Relaxed structures: Al4Se3S

One point defect at a time was put into Al4Se3S: Al-on-S antisite; S interstitial. The perfect cell has 32 atoms. Its lattice was held, and the atoms relaxed.

A neutral Al-on-S antisite in Al4Se3S (Cm), 32-atom cell, spin-polarized, relaxed in r2SCAN+D3(BJ) (VASP):
32
Lattice="-0.7889 7.3866 6.3447 -0.7889 -7.3866 6.3447 8.2161 -5.54 -0.0391" pbc="T T T"
Se 5.432 -1.804 1.752
Se 6.101 -5.532 1.925
Al 0.552 0 2.228
S 2.186 -3.797 2.364
Al 6.602 -7.686 3.15
Al 6.59 -3.374 3.156
Al 0.895 -2.234 3.405
Al 0.885 2.226 3.421
Se 5.108 -7.38 5.006
Se 5.104 -3.692 5.014
Se 5.196 -0.032 4.953
Se 1.858 -5.486 5.512
Se 1.84 -1.865 5.608
Se 1.864 1.858 5.617
Al 6.258 1.848 5.999
Al 0.588 -7.399 6.149
Al 6.194 -9.207 6.205
Al 6.193 -5.536 6.17
Al 6.21 -1.869 6.2
Al 0.544 0.002 6.491
Al 0.541 -3.695 6.554
Al 0.555 3.686 6.552
Se 4.777 -5.539 8.148
Se 4.67 -1.871 8.093
S 1.385 -3.608 8.708
S 1.269 -0.002 8.697
Al 5.824 -7.412 9.299
Al 5.823 -3.662 9.296
Al 0.169 -1.855 9.566
Al 0.167 1.844 9.573
Se 4.41 -3.66 11.298
Se 1.078 -1.913 11.845

A neutral Al-on-S antisite in Al4Se3S (Cm), 32-atom cell, spin-polarized, relaxed in rev-vdW-DF2 (VASP):
32
Lattice="-0.7956 7.4301 6.3805 -0.7956 -7.4301 6.3805 8.1885 -5.5726 -0.0515" pbc="T T T"
Se 5.358 -1.807 1.744
Se 6.086 -5.553 1.918
Al 0.627 0.004 2.246
S 2.214 -3.831 2.386
Al 6.574 -7.722 3.152
Al 6.557 -3.371 3.168
Al 0.912 -2.254 3.429
Al 0.895 2.241 3.456
Se 5.05 -7.42 5.018
Se 5.04 -3.71 5.031
Se 5.111 -0.04 4.955
Se 1.883 -5.525 5.549
Se 1.861 -1.885 5.655
Se 1.891 1.87 5.671
Al 6.21 1.859 5.989
Al 6.146 -9.266 6.23
Al 0.574 -7.459 6.156
Al 6.154 -5.565 6.196
Al 6.17 -1.872 6.223
Al 0.539 0 6.535
Al 0.531 -3.732 6.597
Al 0.551 3.711 6.596
Se 4.606 -1.873 8.125
Se 4.699 -5.567 8.177
S 1.401 -3.628 8.76
S 1.289 -0.007 8.753
Al 5.774 -7.45 9.336
Al 5.777 -3.683 9.335
Al 0.157 -1.869 9.618
Al 0.16 1.845 9.63
Se 4.322 -3.673 11.334
Se 1.101 -1.936 11.906

A neutral S interstitial in Al4Se3S (Cm), 32-atom cell, relaxed in r2SCAN+D3(BJ) (VASP):
33
Lattice="-0.7889 7.3866 6.3447 -0.7889 -7.3866 6.3447 8.2161 -5.54 -0.0391" pbc="T T T"
S -0.197 1.796 2.173
S 2.121 -3.756 2.354
S 2.457 -0.191 2.37
Al 5.918 -3.769 2.717
Al 6.697 -7.391 2.907
Al 1.07 -1.849 3.249
Al 1.698 1.793 3.222
Se 5.309 -7.476 4.89
Se 5.326 -0.071 4.882
Se 5.18 -3.769 4.964
Se 1.925 -1.905 5.537
Se 1.793 -5.619 5.604
Se 1.938 1.784 5.586
Al 6.297 -5.631 6.084
Al 6.299 -1.912 6.097
Al 6.32 -9.262 6.256
Al 6.295 1.718 6.265
Al 0.623 -0.086 6.477
Al 0.622 3.644 6.476
Al 0.618 -7.511 6.624
Al 0.647 -3.705 6.616
Se 4.547 -9.132 7.943
Se 4.533 1.575 7.982
Se 4.931 -5.612 8.098
Se 4.931 -1.918 8.101
S 1.716 -3.626 8.701
S 1.318 -0.08 8.694
Al 5.906 -7.548 9.224
Al 5.946 -3.764 9.296
Al 0.277 -1.987 9.561
Al 0.248 1.772 9.615
Se 4.646 -3.771 11.346
Se 1.101 -1.916 11.859

A neutral S interstitial in Al4Se3S (Cm), 32-atom cell, relaxed in rev-vdW-DF2 (VASP):
33
Lattice="-0.7956 7.4301 6.3805 -0.7956 -7.4301 6.3805 8.1885 -5.5726 -0.0515" pbc="T T T"
S -0.212 1.806 2.149
S 2.149 -3.775 2.371
S 2.472 -0.187 2.386
Al 5.86 -3.791 2.72
Al 6.667 -7.432 2.919
Al 1.686 1.808 3.238
Al 1.074 -1.857 3.275
Se 5.238 -7.524 4.903
Se 5.256 -0.069 4.894
Se 5.117 -3.791 4.991
Se 1.831 -5.654 5.64
Se 1.967 -1.912 5.576
Se 1.954 1.796 5.623
Al 6.257 -5.674 6.108
Al 6.26 -1.915 6.123
Al 6.29 -9.318 6.28
Al 6.259 1.728 6.289
Al 0.619 -0.093 6.516
Al 0.619 3.675 6.514
Al 0.653 -3.724 6.645
Al 0.618 -7.558 6.656
Se 4.484 -9.18 7.964
Se 4.468 1.574 8.011
Se 4.862 -5.646 8.132
Se 4.863 -1.926 8.136
S 1.729 -3.649 8.75
S 1.338 -0.084 8.746
Al 5.865 -7.596 9.267
Al 5.907 -3.787 9.336
Al 0.27 -2.002 9.615
Al 0.247 1.781 9.67
Se 4.575 -3.793 11.396
Se 1.13 -1.928 11.926
